Crystal record: PbSiCTe (R3m)

The starting structure is that of GaAs (F-43m), with As replaced by equal parts of C and Te and Ga replaced by equal parts of Pb and Si in one ordered arrangement.

Our DFT code relaxed the cell in rVV10, with our DFT code's soft PAW datasets, plane waves to 420 eV, Gaussian smearing of 0.1 eV. That geometry also served for the hybrid HSE06 (our DFT code) and revTPSS (VASP).

Computing times, on virtual CPUs of a shared Intel Xeon (Granite Rapids) server
Method | k-points | One run
rVV10 (our DFT code) | 11×11×11 | 2.3 min on 1 CPU
revTPSS (VASP) | 11×11×11 | not given
HSE06 (our DFT code) | 6×6×6 | 2.6 min on 2 CPUs
One run is the wall time to compute the 4-atom cell from scratch, at fixed geometry with those k-points, plus any analysis of its bands, orbitals and charges, which differs between methods.

Spin-orbit coupling is left out of the properties listed below, though the crystal holds Pb and Te. The formation energy's elemental references include diamond-cubic C. The geometry comes from the rVV10 functional, which tends to make lattice constants too large, by up to about 3%.

data_PbSiCTe
_symmetry_space_group_name_H-M 'R3m'
_symmetry_Int_Tables_number 160
_cell_length_a 3.894
_cell_length_b 3.894
_cell_length_c 24.996
_cell_angle_alpha 90
_cell_angle_beta 90
_cell_angle_gamma 120
loop_
_atom_site_label
_atom_site_fract_x
_atom_site_fract_y
_atom_site_fract_z
C1 0 0 0.3983
Si1 0 0 0.4682
Te1 0 0 0.8599
Pb1 0 0 0.0236

Si has 1 C at 1.75 and 3 Te at 2.68 Å; Pb has 3 C at 2.47 Å.

At 0 K, rVV10 finds no imaginary vibration at the zone centre. In rVV10 it is unstable against its elements.

Property | Method and value
Band gap (eV) | rVV10 gives 0.08, HSE06 gives 0.59, revTPSS gives 0.24
Formation energy (eV/atom) | rVV10 gives 0.606
Volume per atom (Å³) | rVV10 gives 27.35
Highest TO phonon at Γ (cm⁻¹) | rVV10 gives 886